Computed properties of MgHgGe2As3P (P1)

This crystal was modelled from MgHgSn2As4 (I-4) by replacing 25% of the As by P in an ordered pattern, then replacing Sn by Ge.

Method
Structure relaxed by r2SCAN in our DFT code. Relaxed separately: the hybrid HSE06 (our DFT code) and PBEsol (our DFT code).

Computing times, on virtual CPUs of a shared AMD EPYC server
Method | k-points | One run
r2SCAN (our DFT code) | 5×5×6 | 2.7 min on 1 CPU
PBEsol (our DFT code) | 5×5×6 | 1.7 min on 1 CPU
r2SCAN+rVV10 (VASP) | 5×5×6 | not given
MGGAC (VASP) | 5×5×6 | not given
HSE06 (our DFT code) | 3×3×3 | 1.8 min on 1 CPU
HISS (our DFT code) | 3×3×3 | 1.7 min on 1 CPU
One run is the wall time to compute the 8-atom cell from scratch, at fixed geometry with those k-points, plus any analysis of its bands, orbitals and charges, which differs between methods. Semilocal runs correct the energies, forces and stresses of HSE06 (our DFT code) and HISS (our DFT code) for a coarse k-mesh, and a single run's time leaves them out.

Spin-orbit coupling is left out of the properties listed below, though the crystal holds Hg. The formation energy's elemental references include orthorhombic P. The HSE06 k-mesh is coarse, which can put its gap about 0.1 eV off.

Properties
Property | r2SCAN | HSE06 | PBEsol
Band gap (eV) | 0.58 | 0.92 | 0.20
Formation energy (eV/atom) | −0.189 | −0.197 | −0.112
Volume per atom (Å³) | 24.23 | 24.23 | 24.04
Bulk modulus (GPa) | n/a | n/a | 61
Harmonic-mean electron mass (m_e) | 0.053 | 0.065 | n/a
Harmonic-mean hole mass (m_e) | 0.14 | 0.16 | n/a

In r2SCAN the gap is direct; the valence edge is mainly As p and P p. MGGAC in the program VASP disagrees on the band gap, giving 1.43 eV. The hybrid HISS in our DFT code disagrees on the band gap, giving 1.38 eV.

Stability
At 0 K, r2SCAN finds no imaginary vibration at the zone centre.

Structure
data_MgHgGe2As3P
_symmetry_space_group_name_H-M 'P1'
_symmetry_Int_Tables_number 1
_cell_length_a 5.878
_cell_length_b 5.931
_cell_length_c 6.929
_cell_angle_alpha 115.27
_cell_angle_beta 114.57
_cell_angle_gamma 90.2
loop_
_atom_site_label
_atom_site_fract_x
_atom_site_fract_y
_atom_site_fract_z
Mg1 0.015 0.999 0.0106
P1 0.3704 0.8398 0.2465
As1 0.1502 0.1265 0.7525
As2 0.8766 0.4021 0.2457
As3 0.6043 0.635 0.755
Ge1 0.4973 0.5067 0.0028
Ge2 0.2538 0.7546 0.4984
Hg1 0.7324 0.2363 0.4885